Relaxed structures: Ni3Ge

In Ni3Ge, one Ge atom in 8 was replaced by Si, Ga or Sn. All runs used one cell of 32 atoms, in which the atoms and the lattice relaxed.

Ni3Ge (Pm-3m), relaxed in SOGGA (VASP):
{"group": "Pm-3m", "cell": {"a": 3.515}, "sites": [["Ge", "1a", 0, 0, 0], ["Ni", "3c", 0, 0.5, 0.5]]}

Si substituting for Ge in Ni3Ge (Pm-3m), 1 in 8, relaxed in r2SCAN (our DFT code):
{"group": "Pm-3m", "cell": {"a": 7.048}, "sites": [["Ge", "1b", 0.5, 0.5, 0.5], ["Ge", "3c", 0, 0.5, 0.5], ["Ge", "3d", 0, 0, 0.5], ["Ni", "12i", 0, 0.2472, 0.2472], ["Ni", "12j", 0.2494, 0.2494, 0.5], ["Si", "1a", 0, 0, 0]]}

Si substituting for Ge in Ni3Ge (Pm-3m), 1 in 8, relaxed in PBEsol (our DFT code):
{"group": "Pm-3m", "cell": {"a": 7.035}, "sites": [["Ge", "1b", 0.5, 0.5, 0.5], ["Ge", "3c", 0, 0.5, 0.5], ["Ge", "3d", 0, 0, 0.5], ["Ni", "12i", 0, 0.2474, 0.2474], ["Ni", "12j", 0.2494, 0.2494, 0.5], ["Si", "1a", 0, 0, 0]]}

Si substituting for Ge in Ni3Ge (Pm-3m), 1 in 8, relaxed in SOGGA (VASP):
{"group": "Pm-3m", "cell": {"a": 7.014}, "sites": [["Ge", "1b", 0.5, 0.5, 0.5], ["Ge", "3c", 0, 0.5, 0.5], ["Ge", "3d", 0, 0, 0.5], ["Ni", "12i", 0, 0.2474, 0.2474], ["Ni", "12j", 0.2495, 0.2495, 0.5], ["Si", "1a", 0, 0, 0]]}

Ga substituting for Ge in Ni3Ge (Pm-3m), 1 in 8, relaxed in r2SCAN (our DFT code):
{"group": "Pm-3m", "cell": {"a": 7.065}, "sites": [["Ga", "1a", 0, 0, 0], ["Ge", "1b", 0.5, 0.5, 0.5], ["Ge", "3c", 0, 0.5, 0.5], ["Ge", "3d", 0, 0, 0.5], ["Ni", "12i", 0, 0.2506, 0.2506], ["Ni", "12j", 0.2503, 0.2503, 0.5]]}

Ga substituting for Ge in Ni3Ge (Pm-3m), 1 in 8, relaxed in PBEsol (our DFT code):
{"group": "Pm-3m", "cell": {"a": 7.05}, "sites": [["Ga", "1a", 0, 0, 0], ["Ge", "1b", 0.5, 0.5, 0.5], ["Ge", "3c", 0, 0.5, 0.5], ["Ge", "3d", 0, 0, 0.5], ["Ni", "12i", 0, 0.2506, 0.2506], ["Ni", "12j", 0.2503, 0.2503, 0.5]]}

Ga substituting for Ge in Ni3Ge (Pm-3m), 1 in 8, relaxed in SOGGA (VASP):
{"group": "Pm-3m", "cell": {"a": 7.03}, "sites": [["Ga", "1a", 0, 0, 0], ["Ge", "1b", 0.5, 0.5, 0.5], ["Ge", "3c", 0, 0.5, 0.5], ["Ge", "3d", 0, 0, 0.5], ["Ni", "12i", 0, 0.2506, 0.2506], ["Ni", "12j", 0.2503, 0.2503, 0.5]]}

Sn substituting for Ge in Ni3Ge (Pm-3m), 1 in 8, relaxed in r2SCAN (our DFT code):
{"group": "Pm-3m", "cell": {"a": 7.107}, "sites": [["Ge", "1b", 0.5, 0.5, 0.5], ["Ge", "3c", 0, 0.5, 0.5], ["Ge", "3d", 0, 0, 0.5], ["Ni", "12i", 0, 0.2557, 0.2557], ["Ni", "12j", 0.2515, 0.2515, 0.5], ["Sn", "1a", 0, 0, 0]]}

Sn substituting for Ge in Ni3Ge (Pm-3m), 1 in 8, relaxed in PBEsol (our DFT code):
{"group": "Pm-3m", "cell": {"a": 7.091}, "sites": [["Ge", "1b", 0.5, 0.5, 0.5], ["Ge", "3c", 0, 0.5, 0.5], ["Ge", "3d", 0, 0, 0.5], ["Ni", "12i", 0, 0.2556, 0.2556], ["Ni", "12j", 0.2514, 0.2514, 0.5], ["Sn", "1a", 0, 0, 0]]}

Sn substituting for Ge in Ni3Ge (Pm-3m), 1 in 8, relaxed in SOGGA (VASP):
{"group": "Pm-3m", "cell": {"a": 7.069}, "sites": [["Ge", "1b", 0.5, 0.5, 0.5], ["Ge", "3c", 0, 0.5, 0.5], ["Ge", "3d", 0, 0, 0.5], ["Ni", "12i", 0, 0.2555, 0.2555], ["Ni", "12j", 0.2514, 0.2514, 0.5], ["Sn", "1a", 0, 0, 0]]}
